Computed properties of Ca2HfZrSb4 (P2/m)

The starting structure is a calculated one from the Alexandria database (agm004842511).

How was it computed?
We optimised the atoms and lattice with plane-wave r2SCAN in VASP, keeping the symmetry. For comparison we relaxed it with PBEsol (VASP) and the machine-learned potential PET-MAD-S 1.6.

Computing times, on virtual CPUs of a shared AMD EPYC server
Method | k-points | One run
r2SCAN (VASP) | 5×8×5 | not given
r2SCAN (GPAW) | 5×8×5 | 12 min on 8 CPUs
PBEsol (VASP) | 5×8×5 | not given
SCAN+rVV10 (VASP) | 5×8×5 | not given
HSE06 (VASP) | 4×8×4 | not given
PET-MAD-S 1.6 | n/a | under 1 s on 1 CPU
One run is the wall time to compute the 8-atom cell from scratch, at fixed geometry with those k-points, plus any analysis of its bands, orbitals and charges, which differs between methods. HSE06 (VASP) takes its exact exchange from every second k-point along each axis.

The density of states is a broadened average over interpolated bands, and can be 20% or more from the value at the Fermi level itself.

What does the calculation predict?
Property | Method and value
Formation energy (eV/atom) | r2SCAN gives −0.943, PBEsol gives −0.788, PET-MAD-S 1.6 gives −0.946
Volume per atom (Å³) | r2SCAN gives 28.20, PBEsol gives 27.03, PET-MAD-S 1.6 gives 27.94
Bulk modulus (GPa) | PET-MAD-S 1.6 gives 57
Density of states at E_F (states/eV per atom) | r2SCAN gives 0.17, PBEsol gives 0.22

It has no band gap in r2SCAN, and the states at the Fermi level are mainly Zr d, Sb p and Hf d. It has none in HSE06 either.

What is known of its stability?
At 0 K, PET-MAD-S 1.6 finds no imaginary vibration in a supercell of 16 atoms.

Where are the atoms?
The crystal is monoclinic (P2/m). Its primitive cell in JSON:
{"lattice_angstrom": [[7.3138, 0.0, 0.0021], [0.0, 4.2166, 0.0], [-2.4332, 0.0, 7.3134]], "species": ["Ca", "Ca", "Zr", "Sb", "Sb", "Sb", "Sb", "Hf"], "fractional": [[0.0, 0.0, 0.0], [0.5, 0.5, 0.0], [0.5, 0.0, 0.5], [0.2393, 0.0, 0.7246], [0.7607, 0.0, 0.2754], [0.2557, 0.5, 0.274], [0.7443, 0.5, 0.726], [0.0, 0.5, 0.5]]}